Monoclinic HfSnGeSi3N8 from first principles

This crystal was built from Sn2GeSi3N8 (Pm; itself made from Si3N4 by substitution) by replacing 50% of the Sn by Hf in an ordered pattern.

PBE: plane-wave DFT (VASP), gave the structure
HSE06@PBE: hybrid DFT (GPAW), at the PBE geometry
PET-MAD-S 1.6+D3(BJ): machine-learned potential, relaxed for itself

Computing times, on virtual CPUs of a shared server
Method | k-points | One run
PBE (VASP) | 4×9×4 | not given
GLLB-SC (GPAW) | 4×9×4 | 4.9 min on 4 CPUs
HSE06@PBE (GPAW) | 2×5×2 | 3.6 min on 4 CPUs
PET-MAD-S 1.6+D3(BJ) | n/a | under 1 s on 1 CPU
One run is the wall time to compute the 14-atom cell from scratch, at fixed geometry with those k-points, plus any analysis of its bands, orbitals and charges, which differs between methods.

The crystal is monoclinic (Pm). Its primitive cell in fractional coordinates:
a, b, c = 8.468, 3.117, 8.062 Å; α, β, γ = 90°, 122.11°, 90°
N 0.3008 0 0.6454
N 0.6553 0.5 0.3567
N 0.9609 0 0.6541
N 0.2966 0.5 0.9854
N 0.7117 0.5 0.7157
N 0.3515 0 0.3241
N 0.0578 0.5 0.3068
N 0.6641 0 0.0174
Si 0.413 0.5 0.246
Si 0.8323 0.5 0.6025
Si 0.178 0 0.3924
Ge 0.2248 0 0.8241
Hf 0.5795 0 0.737
Sn 0.7736 0.5 0.1924

At 0 K, PET-MAD-S 1.6+D3(BJ) finds no imaginary vibration in a supercell of 56 atoms. Its PBE energy of mixing from Sn2GeSi3N8 and Hf2GeSi3N8 in the Pm structure is +5 meV/atom.

Property | PBE | HSE06@PBE | PET-MAD-S 1.6+D3(BJ)
Band gap (eV) | 1.97 | 3.24 | n/a
Formation energy (eV/atom) | −0.607 | n/a | −0.829
Volume per atom (Å³) | 12.88 | n/a | 12.38
Bulk modulus (GPa) | n/a | n/a | 139

In PBE the gap is nearly direct; the valence edge is mainly N p. In GPAW, PBE gives a formation energy of −0.537 eV/atom.